Relaxed structures: WReS2Te2

Sheets with different numbers of (001) layers were taken from layered WReS2Te2, stacked as in the bulk. Indices refer to the conventional cell of the ordered crystal (Pm). Each sheet stands free in vacuum, and its atoms and in-plane lattice relaxed.

WReS2Te2 (Pm), relaxed in PBE+D3(BJ) (VASP):
{"group": "Pm", "cell": {"a": 5.622, "b": 3.267, "c": 6.96, "beta": 99.82}, "sites": [["Re", "1b", 0.4796, 0.5, 0.9945], ["S", "1a", 0.6236, 0, 0.7916], ["S", "1b", 0.2153, 0.5, 0.223], ["Te", "1a", 0.7234, 0, 0.2803], ["Te", "1b", 0.1038, 0.5, 0.6994], ["W", "1a", 0.0169, 0, 0.999]]}

A sheet of WReS2Te2 (Pm), 1 layer, relaxed in PBE+D3(BJ) (VASP):
6
Lattice="3.249 0 0 0 5.7075 0 0 0 16.9841" pbc="T T F"
Te 0 3.816 6.565
S 1.625 0.936 6.845
W 0 0.161 8.44
Re 1.625 2.667 8.454
S 0 3.829 9.8
Te 1.625 0.947 10.511

A sheet of WReS2Te2 (Pm), 2 layers, relaxed in PBE+D3(BJ) (VASP):
12
Lattice="3.2631 0 0 0 5.6607 0 0 0 23.8449" pbc="T T F"
Te 0 3.76 6.523
S 1.632 0.917 6.86
W 0 0.105 8.426
Re 1.632 2.672 8.442
S 0 3.765 9.821
Te 1.632 0.929 10.483
Te 0 4.966 13.403
S 1.632 2.151 13.741
W 0 1.336 15.301
Re 1.632 3.882 15.336
S 0 4.994 16.693
Te 1.632 2.137 17.365
